Relaxed structures: Au2In3

Films of Au2In3 with (0001) faces were cut to different thicknesses. Each has the bulk's composition, and bare surfaces. The in-plane lattice was held at the bulk's, and all atoms relaxed.

Au2In3 (P63/mmc), relaxed in PBEsol (VASP):
{"group": "P6_3/mmc", "cell": {"a": 4.458, "c": 13.236}, "sites": [["Au", "4f", "1/3", "2/3", 0.145], ["In", "2b", 0, 0, 0.25], ["In", "4f", "1/3", "2/3", 0.5697]]}

Au2In3 (P63/mmc), relaxed in mBEEF (VASP):
{"group": "P6_3/mmc", "cell": {"a": 4.462, "c": 13.229}, "sites": [["Au", "4f", "1/3", "2/3", 0.1452], ["In", "2b", 0, 0, 0.25], ["In", "4f", "1/3", "2/3", 0.5694]]}

The (0001) surface of Au2In3 (P63/mmc), 6.6 Å film, relaxed in r2SCAN (VASP):
5
Lattice="4.4891 0 0 -2.2446 3.8877 0 0 0 17.7731" pbc="T T F"
In 0 2.592 6.612
Au 2.245 1.296 7.484
In 0 0 8.887
Au 2.245 1.296 10.29
In 0 2.592 11.161

The (0001) surface of Au2In3 (P63/mmc), 6.6 Å film, relaxed in PBEsol (VASP):
5
Lattice="4.4577 0 0 -2.2288 3.8604 0 0 0 17.7731" pbc="T T F"
In 0 2.574 6.641
Au 2.229 1.287 7.497
In 0 0 8.887
Au 2.229 1.287 10.276
In 0 2.574 11.132

The (0001) surface of Au2In3 (P63/mmc), 6.6 Å film, relaxed in mBEEF (VASP):
5
Lattice="4.461 0 0 -2.2305 3.8634 0 0 0 17.7731" pbc="T T F"
In 0 2.576 6.628
Au 2.231 1.288 7.498
In 0 0 8.887
Au 2.231 1.288 10.275
In 0 2.576 11.145

The (0001) surface of Au2In3 (P63/mmc), 13.2 Å film, relaxed in r2SCAN (VASP):
10
Lattice="4.4891 0 0 -2.2446 3.8877 0 0 0 24.3915" pbc="T T F"
In 0 2.592 6.572
Au 2.245 1.296 7.465
In 0 0 8.907
Au 2.245 1.296 10.289
In 0 2.592 11.235
In 2.245 1.296 13.157
Au 0 2.592 14.103
In 0 0 15.484
Au 0 2.592 16.926
In 2.245 1.296 17.819

The (0001) surface of Au2In3 (P63/mmc), 13.2 Å film, relaxed in PBEsol (VASP):
10
Lattice="4.4577 0 0 -2.2288 3.8604 0 0 0 24.3915" pbc="T T F"
In 0 2.574 6.631
Au 2.229 1.287 7.503
In 0 0 8.933
Au 2.229 1.287 10.295
In 0 2.574 11.245
In 2.229 1.287 13.146
Au 0 2.574 14.096
In 0 0 15.459
Au 0 2.574 16.889
In 2.229 1.287 17.76

The (0001) surface of Au2In3 (P63/mmc), 13.2 Å film, relaxed in mBEEF (VASP):
10
Lattice="4.461 0 0 -2.2305 3.8634 0 0 0 24.3915" pbc="T T F"
In 0 2.576 6.623
Au 2.231 1.288 7.501
In 0 0 8.919
Au 2.231 1.288 10.29
In 0 2.576 11.245
In 2.231 1.288 13.146
Au 0 2.576 14.102
In 0 0 15.473
Au 0 2.576 16.891
In 2.231 1.288 17.768

The (0001) surface of Au2In3 (P63/mmc), 19.9 Å film, relaxed in r2SCAN (VASP):
15
Lattice="4.4891 0 0 -2.2446 3.8877 0 0 0 31.0099" pbc="T T F"
In 0 2.592 6.521
Au 2.245 1.296 7.416
In 0 0 8.907
Au 2.245 1.296 10.241
In 0 2.592 11.253
In 2.245 1.296 13.113
Au 0 2.592 14.103
In 0 0 15.505
Au 0 2.592 16.907
In 2.245 1.296 17.897
In 0 2.592 19.757
Au 2.245 1.296 20.769
In 0 0 22.102
Au 2.245 1.296 23.594
In 0 2.592 24.488

The (0001) surface of Au2In3 (P63/mmc), 19.9 Å film, relaxed in PBEsol (VASP):
15
Lattice="4.4577 0 0 -2.2288 3.8604 0 0 0 31.0099" pbc="T T F"
In 0 2.574 6.599
Au 2.229 1.287 7.476
In 0 0 8.945
Au 2.229 1.287 10.269
In 0 2.574 11.281
In 2.229 1.287 13.125
Au 0 2.574 14.117
In 0 0 15.505
Au 0 2.574 16.893
In 2.229 1.287 17.884
In 0 2.574 19.729
Au 2.229 1.287 20.74
In 0 0 22.065
Au 2.229 1.287 23.534
In 0 2.574 24.411

The (0001) surface of Au2In3 (P63/mmc), 19.9 Å film, relaxed in mBEEF (VASP):
15
Lattice="4.461 0 0 -2.2305 3.8634 0 0 0 31.0099" pbc="T T F"
In 0 2.576 6.634
Au 2.231 1.288 7.503
In 0 0 8.975
Au 2.231 1.288 10.287
In 0 2.576 11.303
In 2.231 1.288 13.128
Au 0 2.576 14.126
In 0 0 15.505
Au 0 2.576 16.884
In 2.231 1.288 17.882
In 0 2.576 19.707
Au 2.231 1.288 20.723
In 0 0 22.035
Au 2.231 1.288 23.506
In 0 2.576 24.376
